HfTa2NbO8 (Cmm2)

The starting structure is that of NbO2 (P4_2/mnm), with 1/2 of the Nb replaced by Ta and 1/4 of the Nb replaced by Hf in one ordered arrangement.

How was it computed?
We optimised the atoms and lattice with plane-wave LDA in Quantum ESPRESSO, keeping the symmetry. We then ran LAK (VASP) on the result. For comparison we relaxed it with the machine-learned potential PET-OMat-S.

Computing times, on virtual CPUs of a shared server
Method | k-points | One run
LDA (Quantum ESPRESSO) | 6×6×5 | 2.2 min on 8 CPUs
LAK (VASP) | 6×6×5 | not given
PET-OMat-S | n/a | under 1 s on 1 CPU
One run is the wall time to compute the 12-atom cell from scratch, at fixed geometry with those k-points, plus any analysis of its bands, orbitals and charges, which differs between methods.

A machine-learned potential finds that this structure, once disturbed, distorts and gains at least 18 meV per atom. The density of states is a broadened average over interpolated bands, and can be 20% or more from the value at the Fermi level itself.

What does the calculation predict?
Property | Method and value
Formation energy (eV/atom) | LDA gives −3.189
Volume per atom (Å³) | LDA gives 11.53, PET-OMat-S gives 12.36
Bulk modulus (GPa) | PET-OMat-S gives 215
Density of states within 0.4 eV of E_F (states/eV per atom) | LDA gives 0.44, LAK gives 0.32

It has no band gap in LDA, and the states at the Fermi level are mainly Ta d and Nb d.

What is known of its stability?
At 0 K, PET-OMat-S finds it unstable, with imaginary vibration in a supercell of 48 atoms (down to 65i cm⁻¹).

Where are the atoms?
data_HfTa2NbO8
_symmetry_space_group_name_H-M 'Cmm2'
_symmetry_Int_Tables_number 35
_cell_length_a 6.728
_cell_length_b 6.795
_cell_length_c 6.051
_cell_angle_alpha 90
_cell_angle_beta 90
_cell_angle_gamma 90
loop_
_atom_site_label
_atom_site_fract_x
_atom_site_fract_y
_atom_site_fract_z
O1 0 0.3052 0.9975
O2 0.2023 0 0.7382
O3 0 0.2829 0.5234
O4 0.2019 0 0.2511
Nb1 0 0.5 0.268
Hf1 0 0 0.989
Ta1 0 0.5 0.7376
Ta2 0 0 0.4851